Computed properties of LiB2C4 (Amm2)

The starting structure is that of LiC6 (P6/mmm), with 1/3 of the C replaced by B in one ordered arrangement.

Method
We optimised the atoms and lattice with plane-wave PBEsol in VASP, keeping the symmetry. For comparison we relaxed it with the machine-learned potential PET-OMAD-S.

Computing times, on virtual CPUs of a shared server
Method | k-points | One run
PBEsol (VASP) | 10×9×9 | 1.8 min on 1 CPU
PET-OMAD-S | n/a | under 1 s on 1 CPU
One run is the wall time to compute the 7-atom cell from scratch, at fixed geometry with those k-points, plus any analysis of its bands, orbitals and charges, which differs between methods.

The density of states is a broadened average over interpolated bands, and can be 20% or more from the value at the Fermi level itself. The formation energy's elemental references include diamond-cubic C.

Structure
data_LiB2C4
_symmetry_space_group_name_H-M 'Amm2'
_symmetry_Int_Tables_number 38
_cell_length_a 3.61
_cell_length_b 7.894
_cell_length_c 4.521
_cell_angle_alpha 90
_cell_angle_beta 90
_cell_angle_gamma 90
loop_
_atom_site_label
_atom_site_fract_x
_atom_site_fract_y
_atom_site_fract_z
Li1 0 0 0.9908
B1 0.5 0.168 0.1712
C1 0.5 0.3412 0.3267
C2 0.5 0 0.3451
C3 0.5 0 0.6682

Properties
Property | Method and value
Formation energy (eV/atom) | PBEsol gives 0.002, PET-OMAD-S gives −0.038
Volume per atom (Å³) | PBEsol gives 9.20, PET-OMAD-S gives 9.46
Bulk modulus (GPa) | PET-OMAD-S gives 112
Density of states at E_F (states/eV per atom) | PBEsol gives 0.22

It has no band gap in PBEsol, and the states at the Fermi level are mainly C p and B p.

Stability
At 0 K, PET-OMAD-S finds no imaginary vibration in a supercell of 56 atoms.